Relaxed structures: FeNbF6

One point defect at a time was put into FeNbF6: Fe vacancy; Fe-on-Nb antisite. The perfect cell has 32 atoms. Its lattice was held, and the atoms relaxed.

A neutral Fe vacancy in FeNbF6 (Fm-3m), 32-atom cell, spin-polarized, relaxed in r2SCAN:
{"group": "Pm-3m", "cell": {"a": 7.994}, "sites": [["F", "6e", 0, 0, 0.2676], ["F", "6f", 0.2544, 0.5, 0.5], ["F", "12h", 0, 0.2487, 0.5], ["Fe", "3c", 0, 0.5, 0.5], ["Nb", "1b", 0.5, 0.5, 0.5], ["Nb", "3d", 0, 0, 0.5]]}

A neutral Fe vacancy in FeNbF6 (Fm-3m), 32-atom cell, spin-polarized, relaxed in PBEsol:
{"group": "Pm-3m", "cell": {"a": 7.986}, "sites": [["F", "6e", 0, 0, 0.2671], ["F", "6f", 0.2545, 0.5, 0.5], ["F", "12h", 0, 0.2457, 0.5], ["Fe", "3c", 0, 0.5, 0.5], ["Nb", "1b", 0.5, 0.5, 0.5], ["Nb", "3d", 0, 0, 0.5]]}

A neutral Fe vacancy in FeNbF6 (Fm-3m), 32-atom cell, spin-polarized, relaxed in r2SCAN+rVV10:
{"group": "Pm-3m", "cell": {"a": 7.973}, "sites": [["F", "6e", 0, 0, 0.2669], ["F", "6f", 0.2539, 0.5, 0.5], ["F", "12h", 0, 0.2491, 0.5], ["Fe", "3c", 0, 0.5, 0.5], ["Nb", "1b", 0.5, 0.5, 0.5], ["Nb", "3d", 0, 0, 0.5]]}

A neutral Fe-on-Nb antisite in FeNbF6 (Fm-3m), 32-atom cell, spin-polarized, relaxed in r2SCAN:
{"group": "Pm-3m", "cell": {"a": 7.994}, "sites": [["F", "6e", 0, 0, 0.252], ["F", "6f", 0.2455, 0.5, 0.5], ["F", "12h", 0, 0.2426, 0.5], ["Fe", "1a", 0, 0, 0], ["Fe", "1b", 0.5, 0.5, 0.5], ["Fe", "3c", 0, 0.5, 0.5], ["Nb", "3d", 0, 0, 0.5]]}

A neutral Fe-on-Nb antisite in FeNbF6 (Fm-3m), 32-atom cell, spin-polarized, relaxed in PBEsol:
{"group": "Pm-3m", "cell": {"a": 7.986}, "sites": [["F", "6e", 0, 0, 0.2546], ["F", "6f", 0.2438, 0.5, 0.5], ["F", "12h", 0, 0.2421, 0.5], ["Fe", "1a", 0, 0, 0], ["Fe", "1b", 0.5, 0.5, 0.5], ["Fe", "3c", 0, 0.5, 0.5], ["Nb", "3d", 0, 0, 0.5]]}

A neutral Fe-on-Nb antisite in FeNbF6 (Fm-3m), 32-atom cell, spin-polarized, relaxed in r2SCAN+rVV10:
{"group": "Pm-3m", "cell": {"a": 7.973}, "sites": [["F", "6e", 0, 0, 0.2515], ["F", "6f", 0.2458, 0.5, 0.5], ["F", "12h", 0, 0.2432, 0.5], ["Fe", "1a", 0, 0, 0], ["Fe", "1b", 0.5, 0.5, 0.5], ["Fe", "3c", 0, 0.5, 0.5], ["Nb", "3d", 0, 0, 0.5]]}
